Relaxed structures: Sr3Ti2O7

Biaxial strain was applied to Sr3Ti2O7 in the (001) plane. Positive strain is tensile. The atoms and the rest of the lattice relaxed, so that the only stress is the imposed one.

Sr3Ti2O7 (I4/mmm), relaxed in LDA (VASP):
{"group": "I4/mmm", "cell": {"a": 3.857, "c": 20.072}, "sites": [["O", "2b", 0, 0, 0.5], ["O", "4e", 0, 0, 0.3056], ["O", "8g", 0, 0.5, 0.0961], ["Sr", "2a", 0, 0, 0], ["Sr", "4e", 0, 0, 0.1843], ["Ti", "4e", 0, 0, 0.4023]]}

Sr3Ti2O7 (I4/mmm), -1.6% biaxial strain in the (001) plane, relaxed in r2SCAN (our DFT code):
{"group": "I4/mmm", "cell": {"a": 3.84, "c": 20.569}, "sites": [["O", "2b", 0, 0, 0.5], ["O", "4e", 0, 0, 0.3066], ["O", "8g", 0, 0.5, 0.0961], ["Sr", "2a", 0, 0, 0], ["Sr", "4e", 0, 0, 0.1851], ["Ti", "4e", 0, 0, 0.4026]]}

Sr3Ti2O7 (I4/mmm), -1.6% biaxial strain in the (001) plane, relaxed in PBEsol (our DFT code):
{"group": "I4/mmm", "cell": {"a": 3.824, "c": 20.433}, "sites": [["O", "2b", 0, 0, 0.5], ["O", "4e", 0, 0, 0.306], ["O", "8g", 0, 0.5, 0.0962], ["Sr", "2a", 0, 0, 0], ["Sr", "4e", 0, 0, 0.1851], ["Ti", "4e", 0, 0, 0.4024]]}

Sr3Ti2O7 (I4/mmm), -1.6% biaxial strain in the (001) plane, relaxed in LDA (VASP):
{"group": "I4/mmm", "cell": {"a": 3.795, "c": 20.287}, "sites": [["O", "2b", 0, 0, 0.5], ["O", "4e", 0, 0, 0.3058], ["O", "8g", 0, 0.5, 0.0961], ["Sr", "2a", 0, 0, 0], ["Sr", "4e", 0, 0, 0.1851], ["Ti", "4e", 0, 0, 0.4024]]}

Sr3Ti2O7 (I4/mmm), -1.6% biaxial strain in the (001) plane, relaxed in r2SCAN+D3(BJ)-ATM (our DFT code):
{"group": "I4/mmm", "cell": {"a": 3.831, "c": 20.516}, "sites": [["O", "2b", 0, 0, 0.5], ["O", "4e", 0, 0, 0.3064], ["O", "8g", 0, 0.5, 0.0961], ["Sr", "2a", 0, 0, 0], ["Sr", "4e", 0, 0, 0.1852], ["Ti", "4e", 0, 0, 0.4026]]}

Sr3Ti2O7 (I4/mmm), -0.8% biaxial strain in the (001) plane, relaxed in r2SCAN (our DFT code):
{"group": "I4/mmm", "cell": {"a": 3.871, "c": 20.455}, "sites": [["O", "2b", 0, 0, 0.5], ["O", "4e", 0, 0, 0.3065], ["O", "8g", 0, 0.5, 0.0961], ["Sr", "2a", 0, 0, 0], ["Sr", "4e", 0, 0, 0.1847], ["Ti", "4e", 0, 0, 0.4025]]}

Sr3Ti2O7 (I4/mmm), -0.8% biaxial strain in the (001) plane, relaxed in PBEsol (our DFT code):
{"group": "I4/mmm", "cell": {"a": 3.855, "c": 20.321}, "sites": [["O", "2b", 0, 0, 0.5], ["O", "4e", 0, 0, 0.306], ["O", "8g", 0, 0.5, 0.0962], ["Sr", "2a", 0, 0, 0], ["Sr", "4e", 0, 0, 0.1847], ["Ti", "4e", 0, 0, 0.4023]]}

Sr3Ti2O7 (I4/mmm), -0.8% biaxial strain in the (001) plane, relaxed in LDA (VASP):
{"group": "I4/mmm", "cell": {"a": 3.826, "c": 20.178}, "sites": [["O", "2b", 0, 0, 0.5], ["O", "4e", 0, 0, 0.3057], ["O", "8g", 0, 0.5, 0.0961], ["Sr", "2a", 0, 0, 0], ["Sr", "4e", 0, 0, 0.1847], ["Ti", "4e", 0, 0, 0.4023]]}

Sr3Ti2O7 (I4/mmm), -0.8% biaxial strain in the (001) plane, relaxed in r2SCAN+D3(BJ)-ATM (our DFT code):
{"group": "I4/mmm", "cell": {"a": 3.862, "c": 20.403}, "sites": [["O", "2b", 0, 0, 0.5], ["O", "4e", 0, 0, 0.3063], ["O", "8g", 0, 0.5, 0.0961], ["Sr", "2a", 0, 0, 0], ["Sr", "4e", 0, 0, 0.1848], ["Ti", "4e", 0, 0, 0.4025]]}

Sr3Ti2O7 (I4/mmm), +0.8% biaxial strain in the (001) plane, relaxed in r2SCAN (our DFT code):
{"group": "I4/mmm", "cell": {"a": 3.933, "c": 20.236}, "sites": [["O", "2b", 0, 0, 0.5], ["O", "4e", 0, 0, 0.3064], ["O", "8g", 0, 0.5, 0.0962], ["Sr", "2a", 0, 0, 0], ["Sr", "4e", 0, 0, 0.1839], ["Ti", "4e", 0, 0, 0.4023]]}

Sr3Ti2O7 (I4/mmm), +0.8% biaxial strain in the (001) plane, relaxed in PBEsol (our DFT code):
{"group": "I4/mmm", "cell": {"a": 3.917, "c": 20.107}, "sites": [["O", "2b", 0, 0, 0.5], ["O", "4e", 0, 0, 0.3058], ["O", "8g", 0, 0.5, 0.0963], ["Sr", "2a", 0, 0, 0], ["Sr", "4e", 0, 0, 0.1838], ["Ti", "4e", 0, 0, 0.4021]]}

Sr3Ti2O7 (I4/mmm), +0.8% biaxial strain in the (001) plane, relaxed in LDA (VASP):
{"group": "I4/mmm", "cell": {"a": 3.888, "c": 19.969}, "sites": [["O", "2b", 0, 0, 0.5], ["O", "4e", 0, 0, 0.3055], ["O", "8g", 0, 0.5, 0.0962], ["Sr", "2a", 0, 0, 0], ["Sr", "4e", 0, 0, 0.1838], ["Ti", "4e", 0, 0, 0.4022]]}

Sr3Ti2O7 (I4/mmm), +0.8% biaxial strain in the (001) plane, relaxed in r2SCAN+D3(BJ)-ATM (our DFT code):
{"group": "I4/mmm", "cell": {"a": 3.924, "c": 20.188}, "sites": [["O", "2b", 0, 0, 0.5], ["O", "4e", 0, 0, 0.3062], ["O", "8g", 0, 0.5, 0.0961], ["Sr", "2a", 0, 0, 0], ["Sr", "4e", 0, 0, 0.184], ["Ti", "4e", 0, 0, 0.4023]]}

Sr3Ti2O7 (I4/mmm), +1.6% biaxial strain in the (001) plane, relaxed in r2SCAN (our DFT code):
{"group": "I4/mmm", "cell": {"a": 3.965, "c": 20.133}, "sites": [["O", "2b", 0, 0, 0.5], ["O", "4e", 0, 0, 0.3063], ["O", "8g", 0, 0.5, 0.0962], ["Sr", "2a", 0, 0, 0], ["Sr", "4e", 0, 0, 0.1835], ["Ti", "4e", 0, 0, 0.4022]]}

Sr3Ti2O7 (I4/mmm), +1.6% biaxial strain in the (001) plane, relaxed in PBEsol (our DFT code):
{"group": "I4/mmm", "cell": {"a": 3.948, "c": 20.005}, "sites": [["O", "2b", 0, 0, 0.5], ["O", "4e", 0, 0, 0.3057], ["O", "8g", 0, 0.5, 0.0963], ["Sr", "2a", 0, 0, 0], ["Sr", "4e", 0, 0, 0.1834], ["Ti", "4e", 0, 0, 0.402]]}

Sr3Ti2O7 (I4/mmm), +1.6% biaxial strain in the (001) plane, relaxed in LDA (VASP):
{"group": "I4/mmm", "cell": {"a": 3.919, "c": 19.869}, "sites": [["O", "2b", 0, 0, 0.5], ["O", "4e", 0, 0, 0.3054], ["O", "8g", 0, 0.5, 0.0962], ["Sr", "2a", 0, 0, 0], ["Sr", "4e", 0, 0, 0.1834], ["Ti", "4e", 0, 0, 0.4021]]}

Sr3Ti2O7 (I4/mmm), +1.6% biaxial strain in the (001) plane, relaxed in r2SCAN+D3(BJ)-ATM (our DFT code):
{"group": "I4/mmm", "cell": {"a": 3.955, "c": 20.085}, "sites": [["O", "2b", 0, 0, 0.5], ["O", "4e", 0, 0, 0.3061], ["O", "8g", 0, 0.5, 0.0962], ["Sr", "2a", 0, 0, 0], ["Sr", "4e", 0, 0, 0.1836], ["Ti", "4e", 0, 0, 0.4022]]}

Sr3Ti2O7 (I4/mmm), +1.6% biaxial strain in the (001) plane, other dimensions held, relaxed in r2SCAN (our DFT code):
{"group": "I4/mmm", "cell": {"a": 3.965, "c": 20.344}, "sites": [["O", "2b", 0, 0, 0.5], ["O", "4e", 0, 0, 0.3069], ["O", "8g", 0, 0.5, 0.0961], ["Sr", "2a", 0, 0, 0], ["Sr", "4e", 0, 0, 0.1835], ["Ti", "4e", 0, 0, 0.4024]]}

Sr3Ti2O7 (I4/mmm), +1.6% biaxial strain in the (001) plane, other dimensions held, relaxed in PBEsol (our DFT code):
{"group": "I4/mmm", "cell": {"a": 3.948, "c": 20.212}, "sites": [["O", "2b", 0, 0, 0.5], ["O", "4e", 0, 0, 0.3063], ["O", "8g", 0, 0.5, 0.0963], ["Sr", "2a", 0, 0, 0], ["Sr", "4e", 0, 0, 0.1834], ["Ti", "4e", 0, 0, 0.4022]]}

Sr3Ti2O7 (I4/mmm), +1.6% biaxial strain in the (001) plane, other dimensions held, relaxed in LDA (VASP):
{"group": "I4/mmm", "cell": {"a": 3.919, "c": 20.071}, "sites": [["O", "2b", 0, 0, 0.5], ["O", "4e", 0, 0, 0.306], ["O", "8g", 0, 0.5, 0.0962], ["Sr", "2a", 0, 0, 0], ["Sr", "4e", 0, 0, 0.1835], ["Ti", "4e", 0, 0, 0.4023]]}

Sr3Ti2O7 (I4/mmm), +1.6% biaxial strain in the (001) plane, other dimensions held, relaxed in r2SCAN+D3(BJ)-ATM (our DFT code):
{"group": "I4/mmm", "cell": {"a": 3.955, "c": 20.294}, "sites": [["O", "2b", 0, 0, 0.5], ["O", "4e", 0, 0, 0.3067], ["O", "8g", 0, 0.5, 0.0961], ["Sr", "2a", 0, 0, 0], ["Sr", "4e", 0, 0, 0.1836], ["Ti", "4e", 0, 0, 0.4024]]}
